Ti8CN3 (P2/m)

The starting structure is that of Ti2N (P4_2/mnm), with 1/4 of the N replaced by C in one ordered arrangement.

Method
Structure relaxed by r2SCAN in the program VASP. Relaxed separately: PBEsol (VASP) and the machine-learned potential PET-MAD-S 1.6.

Computing times, on virtual CPUs of a shared server
Method | k-points | One run
r2SCAN (VASP) | 7×11×4 | not given
r2SCAN (GPAW) | 7×11×4 | 20 min on 8 CPUs
PBEsol (VASP) | 7×11×4 | not given
PET-MAD-S 1.6 | n/a | under 1 s on 1 CPU
One run is the wall time to compute the 12-atom cell from scratch, at fixed geometry with those k-points, plus any analysis of its bands, orbitals and charges, which differs between methods.

The density of states is a broadened average over interpolated bands, and can be 20% or more from the value at the Fermi level itself. The formation energy's elemental references include diamond-cubic C.

Structure
The crystal is monoclinic (P2/m). Its primitive cell in extended XYZ format, in Å:
12
Lattice="0 -0.0018 4.9667 3.055 0 0 0 9.9068 0.001" pbc="T T T"
C 0 4.953 0.001
N 1.528 2.464 2.49
N 0 0 0
N 1.528 7.441 2.477
Ti 1.528 1.004 3.965
Ti 0 3.47 3.478
Ti 1.528 3.924 1.005
Ti 0 1.453 1.482
Ti 1.528 5.981 3.963
Ti 0 8.452 3.486
Ti 1.528 8.901 1.003
Ti 0 6.435 1.489

Properties
Formation energy (eV/atom): r2SCAN gives −1.310, PBEsol gives −1.294, PET-MAD-S 1.6 gives −1.318
Volume per atom (Å³): r2SCAN gives 12.53, PBEsol gives 12.24, PET-MAD-S 1.6 gives 12.49
Bulk modulus (GPa): PET-MAD-S 1.6 gives 196
Density of states within 0.4 eV of E_F (states/eV per atom): r2SCAN gives 0.49, PBEsol gives 0.54

It has no band gap in r2SCAN, and the states at the Fermi level are mainly Ti d.

Stability
At 0 K, PET-MAD-S 1.6 finds no imaginary vibration in a supercell of 48 atoms.